Relaxed structures: Hf4S2Se5Te

In Hf4S2Se5Te, one Se atom in 20 (site 4 of 5) was replaced by As, Sb or Bi. All runs used one cell of 48 atoms, in which the atoms and the lattice relaxed.

Hf4S2Se5Te (Pm), relaxed in r2SCAN+D3(BJ):
{"group": "Pm", "cell": {"a": 6.482, "b": 3.747, "c": 12.599, "beta": 90.06}, "sites": [["Hf", "1a", 0.0038, 0, 0.9911], ["Hf", "1a", 0.9926, 0, 0.5062], ["Hf", "1b", 0.4986, 0.5, 0.9922], ["Hf", "1b", 0.5052, 0.5, 0.5077], ["S", "1a", 0.3355, 0, 0.8836], ["S", "1b", 0.8332, 0.5, 0.3976], ["Se", "1a", 0.6625, 0, 0.6315], ["Se", "1a", 0.6706, 0, 0.1166], ["Se", "1b", 0.1652, 0.5, 0.1166], ["Se", "1b", 0.1686, 0.5, 0.6289], ["Se", "1b", 0.8331, 0.5, 0.8682], ["Te", "1a", 0.3311, 0, 0.3597]]}

Hf4S2Se5Te (Pm), relaxed in rVV10:
{"group": "Pm", "cell": {"a": 6.552, "b": 3.785, "c": 12.575, "beta": 90.02}, "sites": [["Hf", "1a", 0.0043, 0, 0.0092], ["Hf", "1a", 0.9925, 0, 0.4944], ["Hf", "1b", 0.4987, 0.5, 0.0079], ["Hf", "1b", 0.5054, 0.5, 0.4922], ["S", "1a", 0.3358, 0, 0.1181], ["S", "1b", 0.8333, 0.5, 0.6044], ["Se", "1a", 0.6622, 0, 0.3658], ["Se", "1a", 0.6706, 0, 0.8805], ["Se", "1b", 0.1643, 0.5, 0.8807], ["Se", "1b", 0.1684, 0.5, 0.3686], ["Se", "1b", 0.8329, 0.5, 0.1347], ["Te", "1a", 0.3315, 0, 0.6434]]}

Hf4S2Se5Te (Pm), relaxed in HSE06+D3(BJ):
{"group": "Pm", "cell": {"a": 6.4, "b": 3.698, "c": 12.112, "beta": 90.08}, "sites": [["Hf", "1a", 0.0037, 0, 0.9917], ["Hf", "1a", 0.9921, 0, 0.5048], ["Hf", "1b", 0.4987, 0.5, 0.9935], ["Hf", "1b", 0.5046, 0.5, 0.5069], ["S", "1a", 0.3361, 0, 0.8788], ["S", "1b", 0.8327, 0.5, 0.39], ["Se", "1a", 0.6632, 0, 0.6368], ["Se", "1a", 0.6716, 0, 0.124], ["Se", "1b", 0.1649, 0.5, 0.1234], ["Se", "1b", 0.168, 0.5, 0.6338], ["Se", "1b", 0.8328, 0.5, 0.8632], ["Te", "1a", 0.3315, 0, 0.3531]]}

As substituting for Se (site 4 of 5) in Hf4S2Se5Te (Pm), 1 in 20, relaxed in r2SCAN+D3(BJ):
48
Lattice="-6.4793 7.4668 -0.0247 -6.4793 -7.4668 -0.0247 6.5258 0 12.5497" pbc="T T T"
Se -8.621 -3.744 1.438
Se -8.621 3.744 1.438
Se -5.434 -5.606 1.462
Se -5.416 -1.884 1.466
As -8.636 0 1.484
Se -2.158 0 1.453
Se -5.416 1.884 1.466
Se -5.434 5.606 1.462
Te -4.294 -3.734 4.465
Te -4.296 0 4.466
Te 2.201 0 4.48
Te -4.294 3.734 4.465
S -7.525 -1.865 4.931
S -7.525 1.865 4.931
S -1.045 -1.868 4.953
S -1.045 1.868 4.953
Hf -3.171 -5.6 6.345
Hf -0.019 -3.734 6.331
Hf -3.172 -1.867 6.344
Hf -6.499 0 6.309
Hf -0.018 0 6.323
Hf -3.172 1.867 6.344
Hf -0.019 3.734 6.331
Hf -3.171 5.6 6.345
Se -2.158 -3.732 7.909
Se -5.359 -1.867 7.858
Se 1.118 -1.864 7.879
Se -8.639 0 7.887
Se -2.153 0 7.907
Se -5.359 1.867 7.858
Se 1.118 1.864 7.879
Se -2.158 3.732 7.909
Se -1.037 -5.601 10.859
Se -1.027 -1.873 10.866
Se -1.027 1.873 10.866
Se -1.037 5.601 10.859
S -4.281 0 11.035
S 2.218 -3.743 11.068
S 2.196 0 11.076
S 2.218 3.743 11.068
Hf 0.076 -3.742 12.414
Hf 3.249 -1.871 12.425
Hf -3.182 -1.822 12.449
Hf -6.416 0 12.393
Hf -3.182 1.822 12.449
Hf 3.249 1.871 12.425
Hf 0.076 3.742 12.414
Hf 0.009 0 12.47

As substituting for Se (site 4 of 5) in Hf4S2Se5Te (Pm), 1 in 20, relaxed in rVV10:
48
Lattice="-6.5497 7.5486 -0.0286 -6.5497 -7.5486 -0.0286 6.6044 0 12.5608" pbc="T T T"
Se -5.497 -5.667 1.488
Se -8.715 -3.784 1.462
Se -5.48 -1.905 1.491
As -8.729 0 1.518
Se -2.182 0 1.48
Se -5.48 1.905 1.491
Se -8.715 3.784 1.462
Se -5.497 5.667 1.488
Te -4.334 -3.775 4.435
Te -4.336 0 4.435
Te -4.334 3.775 4.435
Te 2.232 0 4.455
S -7.601 -1.886 4.909
S -1.05 -1.887 4.935
S -7.601 1.886 4.909
S -1.05 1.887 4.935
Hf -3.2 -5.661 6.35
Hf -0.016 -3.775 6.329
Hf -3.201 -1.887 6.346
Hf -6.566 0 6.303
Hf -0.014 0 6.323
Hf -3.201 1.887 6.346
Hf -0.016 3.775 6.329
Hf -3.2 5.661 6.35
Se -2.177 -3.772 7.944
Se -5.413 -1.887 7.888
Se 1.134 -1.885 7.914
Se -8.729 0 7.918
Se -2.173 0 7.942
Se -5.413 1.887 7.888
Se 1.134 1.885 7.914
Se -2.177 3.772 7.944
Se -1.042 -5.662 10.831
Se -1.03 -1.895 10.837
Se -1.03 1.895 10.837
Se -1.042 5.662 10.831
S -4.321 0 11.018
S 2.251 -3.785 11.055
S 2.225 0 11.063
S 2.251 3.785 11.055
Hf 0.086 -3.784 12.413
Hf 3.288 -1.891 12.427
Hf -6.476 0 12.39
Hf 3.288 1.891 12.427
Hf 0.086 3.784 12.413
Hf -3.207 -1.84 12.45
Hf 0.014 0 12.474
Hf -3.207 1.84 12.45

As substituting for Se (site 4 of 5) in Hf4S2Se5Te (Pm), 1 in 20, relaxed in HSE06+D3(BJ):
48
Lattice="-6.4082 7.3615 -0.0148 -6.4082 -7.3615 -0.0148 6.4372 0 12.0313" pbc="T T T"
Se -5.378 -5.526 1.497
Se -8.521 -3.694 1.477
Se -5.353 -1.861 1.499
As -8.538 0 1.536
Se -2.13 0 1.482
Se -5.353 1.861 1.499
Se -8.521 3.694 1.477
Se -5.378 5.526 1.497
Te -4.254 -3.681 4.205
Te -4.257 0 4.205
Te 2.18 0 4.207
Te -4.254 3.681 4.205
S -7.458 -1.839 4.645
S -7.458 1.839 4.645
S -1.048 -1.841 4.658
S -1.048 1.841 4.658
Hf -6.437 0 6.044
Hf -0.024 0 6.047
Hf -3.143 -5.522 6.085
Hf -0.028 -3.683 6.057
Hf -3.144 -1.84 6.082
Hf -3.144 1.84 6.082
Hf -0.028 3.683 6.057
Hf -3.143 5.522 6.085
Se -5.309 -1.84 7.606
Se 1.096 -1.839 7.617
Se -8.546 0 7.647
Se -5.309 1.84 7.606
Se 1.096 1.839 7.617
Se -2.135 -3.678 7.66
Se -2.127 0 7.656
Se -2.135 3.678 7.66
Se -1.047 -5.522 10.357
Se -1.038 -1.846 10.367
Se -1.038 1.846 10.367
Se -1.047 5.522 10.357
S -4.257 0 10.532
S 2.174 -3.694 10.554
S 2.146 0 10.565
S 2.174 3.694 10.554
Hf 0.058 -3.691 11.917
Hf 3.196 -1.846 11.929
Hf -6.363 0 11.905
Hf 3.196 1.846 11.929
Hf 0.058 3.691 11.917
Hf -3.162 -1.794 11.967
Hf -0.014 0 11.981
Hf -3.162 1.794 11.967

Sb substituting for Se (site 4 of 5) in Hf4S2Se5Te (Pm), 1 in 20, relaxed in r2SCAN+D3(BJ):
48
Lattice="-6.487 7.4764 -0.0019 -6.487 -7.4764 -0.0019 6.491 0 12.583" pbc="T T T"
Se -5.418 -5.614 1.46
Se -8.609 -3.749 1.455
Se -5.394 -1.886 1.461
Se -2.133 0 1.453
Se -5.394 1.886 1.461
Se -8.609 3.749 1.455
Se -5.418 5.614 1.46
Sb -8.614 0 1.788
Te -4.343 -3.743 4.512
Te -4.351 0 4.51
Te 2.155 0 4.52
Te -4.343 3.743 4.512
S -7.581 -1.867 4.999
S -1.089 -1.867 4.994
S -7.581 1.867 4.999
S -1.089 1.867 4.994
Hf -3.214 -5.606 6.4
Hf -0.06 -3.739 6.362
Hf -3.218 -1.871 6.383
Hf -6.544 0 6.37
Hf -0.067 0 6.37
Hf -3.218 1.871 6.383
Hf -0.06 3.739 6.362
Hf -3.214 5.606 6.4
Se -2.194 -3.732 7.95
Se -5.397 -1.871 7.908
Se 1.081 -1.869 7.913
Se -2.196 0 7.947
Se -5.397 1.871 7.908
Se 1.081 1.869 7.913
Se -2.194 3.732 7.95
Se -8.682 0 7.953
Se -1.067 -5.607 10.903
Se -1.066 -1.864 10.92
Se -1.066 1.864 10.92
Se -1.067 5.607 10.903
S 2.183 -3.732 11.095
S -4.305 0 11.098
S 2.192 0 11.103
S 2.183 3.732 11.095
Hf 0.047 -3.75 12.461
Hf -3.238 -1.866 12.458
Hf 3.241 -1.876 12.466
Hf -6.457 0 12.456
Hf 0.049 0 12.464
Hf -3.238 1.866 12.458
Hf 3.241 1.876 12.466
Hf 0.047 3.75 12.461

Sb substituting for Se (site 4 of 5) in Hf4S2Se5Te (Pm), 1 in 20, relaxed in rVV10:
48
Lattice="-6.5555 7.5569 0.0031 -6.5555 -7.5569 0.0031 6.5498 0 12.5875" pbc="T T T"
Se -5.471 -5.675 1.494
Se -8.695 -3.787 1.494
Se -5.453 -1.902 1.492
Se -2.151 0 1.488
Se -5.453 1.902 1.492
Se -8.695 3.787 1.494
Se -5.471 5.675 1.494
Sb -8.685 0 1.823
Te -4.397 -3.784 4.486
Te -4.406 0 4.484
Te 2.161 0 4.5
Te -4.397 3.784 4.486
S -7.673 -1.886 4.99
S -1.11 -1.885 4.979
S -7.673 1.886 4.99
S -1.11 1.885 4.979
Hf -3.258 -5.667 6.412
Hf -0.071 -3.78 6.359
Hf -3.26 -1.892 6.391
Hf -6.621 0 6.377
Hf -0.08 0 6.378
Hf -3.26 1.892 6.391
Hf -0.071 3.78 6.359
Hf -3.258 5.667 6.412
Se -5.461 -1.892 7.948
Se -5.461 1.892 7.948
Se -2.225 -3.771 7.989
Se 1.084 -1.892 7.951
Se -8.781 0 7.999
Se -2.231 0 7.988
Se 1.084 1.892 7.951
Se -2.225 3.771 7.989
Se -1.086 -5.668 10.88
Se -1.084 -1.891 10.889
Se -1.084 1.891 10.889
Se -1.086 5.668 10.88
S 2.201 -3.774 11.082
S -4.358 0 11.091
S 2.211 0 11.085
S 2.201 3.774 11.082
Hf 0.044 -3.794 12.467
Hf -3.274 -1.885 12.461
Hf 3.266 -1.897 12.469
Hf -6.53 0 12.468
Hf 0.044 0 12.45
Hf -3.274 1.885 12.461
Hf 3.266 1.897 12.469
Hf 0.044 3.794 12.467

Sb substituting for Se (site 4 of 5) in Hf4S2Se5Te (Pm), 1 in 20, relaxed in HSE06+D3(BJ):
48
Lattice="-6.412 7.3633 0.0157 -6.412 -7.3633 0.0157 6.382 0 12.0976" pbc="T T T"
Se -5.354 -5.526 1.499
Se -8.501 -3.666 1.514
Se -5.329 -1.855 1.497
Se -2.1 0 1.499
Se -5.329 1.855 1.497
Se -8.501 3.666 1.514
Se -5.354 5.526 1.499
Sb -8.477 0 1.821
Te -4.311 -3.689 4.277
Te -4.322 0 4.276
Te 2.103 0 4.276
Te -4.311 3.689 4.277
S -7.522 -1.837 4.747
S -1.101 -1.835 4.724
S -7.522 1.837 4.747
S -1.101 1.835 4.724
Hf -0.078 -3.683 6.108
Hf -3.199 -1.843 6.145
Hf -6.486 0 6.139
Hf -0.085 0 6.131
Hf -3.199 1.843 6.145
Hf -0.078 3.683 6.108
Hf -3.198 -5.523 6.166
Hf -3.198 5.523 6.166
Se -2.176 -3.674 7.723
Se -5.352 -1.844 7.688
Se 1.052 -1.847 7.678
Se -8.59 0 7.746
Se -2.185 0 7.724
Se -5.352 1.844 7.688
Se 1.052 1.847 7.678
Se -2.176 3.674 7.723
Se -1.097 -5.521 10.447
Se -1.093 -1.846 10.445
Se -1.093 1.846 10.445
Se -1.097 5.521 10.447
S 2.124 -3.676 10.618
S -4.306 0 10.63
S 2.145 0 10.626
S 2.124 3.676 10.618
Hf 0.015 -3.694 12.003
Hf -3.235 -1.829 12.009
Hf 3.169 -1.849 12.016
Hf -6.417 0 12.023
Hf 0.012 0 11.983
Hf -3.235 1.829 12.009
Hf 3.169 1.849 12.016
Hf 0.015 3.694 12.003

Bi substituting for Se (site 4 of 5) in Hf4S2Se5Te (Pm), 1 in 20, relaxed in r2SCAN+D3(BJ):
48
Lattice="-6.4814 7.4716 0.0317 -6.4814 -7.4716 0.0317 6.4214 0 12.6479" pbc="T T T"
Se -5.372 -5.612 1.475
Se -8.574 -3.729 1.496
Se -5.383 -1.867 1.466
Se -2.105 0 1.47
Se -5.383 1.867 1.466
Se -8.574 3.729 1.496
Se -5.372 5.612 1.475
Bi -8.538 0 1.951
Te -4.402 -3.74 4.587
Te -4.41 0 4.585
Te 2.071 0 4.573
Te -4.402 3.74 4.587
S -7.634 -1.866 5.103
S -1.148 -1.864 5.062
S -7.634 1.866 5.103
S -1.148 1.864 5.062
Hf -0.112 -3.735 6.423
Hf -0.119 0 6.442
Hf -0.112 3.735 6.423
Hf -3.267 -5.603 6.475
Hf -3.268 -1.87 6.459
Hf -6.588 0 6.469
Hf -3.268 1.87 6.459
Hf -3.267 5.603 6.475
Se -2.24 -3.73 8.021
Se -5.439 -1.871 8
Se 1.036 -1.872 7.974
Se -2.248 0 8.021
Se -5.439 1.871 8
Se 1.036 1.872 7.974
Se -2.24 3.73 8.021
Se -8.722 0 8.058
Se -1.12 -5.606 11
Se -1.119 -1.876 10.989
Se -1.119 1.876 10.989
Se -1.12 5.606 11
S 2.132 -3.723 11.169
S -4.353 0 11.204
S 2.165 0 11.166
S 2.132 3.723 11.169
Hf 0.003 -3.752 12.549
Hf -3.282 -1.872 12.532
Hf 3.197 -1.876 12.55
Hf 0.021 0 12.474
Hf -3.282 1.872 12.532
Hf 3.197 1.876 12.55
Hf 0.003 3.752 12.549
Hf -6.499 0 12.587

Bi substituting for Se (site 4 of 5) in Hf4S2Se5Te (Pm), 1 in 20, relaxed in rVV10:
48
Lattice="-6.553 7.5513 0.0265 -6.553 -7.5513 0.0265 6.5024 0 12.6357" pbc="T T T"
Se -5.437 -5.673 1.502
Se -8.67 -3.766 1.523
Se -5.449 -1.885 1.49
Se -2.13 0 1.504
Se -5.449 1.885 1.49
Se -8.67 3.766 1.523
Se -5.437 5.673 1.502
Bi -8.62 0 1.978
Te -4.441 -3.781 4.539
Te -4.452 0 4.539
Te 2.102 0 4.537
Te -4.441 3.781 4.539
S -1.154 -1.883 5.029
S -1.154 1.883 5.029
S -7.712 -1.883 5.069
S -7.712 1.883 5.069
Hf -0.108 -3.775 6.402
Hf -3.299 -1.891 6.445
Hf -0.119 0 6.429
Hf -3.299 1.891 6.445
Hf -0.108 3.775 6.402
Hf -3.297 -5.662 6.469
Hf -6.653 0 6.456
Hf -3.297 5.662 6.469
Se -2.258 -3.768 8.04
Se -5.491 -1.893 8.016
Se 1.051 -1.893 7.995
Se -2.269 0 8.04
Se -5.491 1.893 8.016
Se 1.051 1.893 7.995
Se -2.258 3.768 8.04
Se -8.813 0 8.076
Se -1.125 -5.665 10.95
Se -1.125 -1.898 10.936
Se -1.125 1.898 10.936
Se -1.125 5.665 10.95
S 2.165 -3.764 11.135
S 2.205 0 11.128
S 2.165 3.764 11.135
S -4.394 0 11.165
Hf 0.041 0 12.434
Hf 0.014 -3.796 12.531
Hf -3.31 -1.893 12.502
Hf 3.24 -1.898 12.537
Hf -3.31 1.893 12.502
Hf 3.24 1.898 12.537
Hf 0.014 3.796 12.531
Hf -6.563 0 12.563
